Crystal record: NbWVC3 (Cm)

NbWVC3 was built from NbWMoC3 (Cm; itself made from WC by substitution) by replacing Mo by V.

Method
The DFT code relaxed the cell in r2SCAN, with the DFT code's soft PAW datasets, plane waves to 500 eV, Gaussian smearing of 0.1 eV. A copy was also relaxed with PBEsol.

Computing times, on virtual CPUs of a shared AMD EPYC server
Method | k-points | One run
r2SCAN | 14×14×7 | 3.1 min on 1 CPU
PBEsol | 14×14×7 | 1.8 min on 1 CPU
r2SCAN+SOC | 14×14×7 | 3.4 min on 2 CPUs
HSE06 | 11×11×6 | 1.9 min on 4 CPUs
HSEsol | 11×11×6 | 2 min on 4 CPUs
One run is the wall time to compute the 6-atom cell from scratch, at fixed geometry with those k-points, plus any analysis of its bands, orbitals and charges, which differs between methods.

The formation energy's elemental references include diamond-cubic C. The plasma energy is the unscreened one, from the bands' slopes on the Fermi surface, which was sampled on a fine grid of its own, and not on the k-mesh. It is not the plasmon's energy, which is shifted by transitions between bands. Among metals that have been measured, Drude fits to optical data mostly come within 10% of such values for simple and noble metals. They are up to about 40% lower for transition metals and their compounds, and lower still for strongly correlated ones. The mean over directions is a root mean square. Spin-orbit coupling can matter with W: in tests on metals with 5d elements, it lowered the plasma energy by 5% typically and 17% at most. The resistivity is only the part that phonons cause in a perfect, ordered crystal, by the Boltzmann equation with harmonic phonons and no thermal expansion. In tests, half of 74 compounds measured 1.1 to 2 times r2SCAN's value, or 1.2 to 2.1 times PBEsol's, in part from their defects. A quarter measured more, carbides often several times as much, and a few about a third less than was computed. Spin-orbit coupling is left out, and can matter with W: in tests with Ta, W, Re, Ir and Pt, leaving it out put the resistivity 4 to 36% low. With a mean free path under about 3 nm a real metal's resistivity begins to saturate. That is left out, and may be why PBEsol puts titanium's and vanadium's about 25% high. Vanadium's is 60% high in r2SCAN, which makes its coupling too strong. The mean over directions is the inverse of the mean conductivity, and is near a polycrystal's value.

Properties
Formation energy (eV/atom): r2SCAN gives −0.200, PBEsol gives −0.179
Volume per atom (Å³): r2SCAN gives 10.47, PBEsol gives 10.26
Resistivity from phonons at 300 K (mean over directions), in μΩ cm: r2SCAN gives 67.4, PBEsol gives 49.9
Drude plasma energy (mean over directions), in eV: r2SCAN gives 3.51, PBEsol gives 3.81

It has no band gap in r2SCAN, and the states at the Fermi level are mainly V d and Nb d. It has none in HSE06 or HSEsol either.

Stability
At 0 K, r2SCAN finds no imaginary vibration in a supercell of 300 atoms.

Structure
The crystal is monoclinic, Cm (No. 8), with a = 7.501 Å, b = 2.938 Å, c = 5.855 Å, β = 103.2°. Its sites are C 2a (0.723, 0, 0.063), 2a (0.393, 0, 0.732), 2a (0.049, 0, 0.380); Nb 2a (0.663, 0, 0.662); V 2a (0.339, 0, 0.320); W 2a (0.000, 0, 0.009).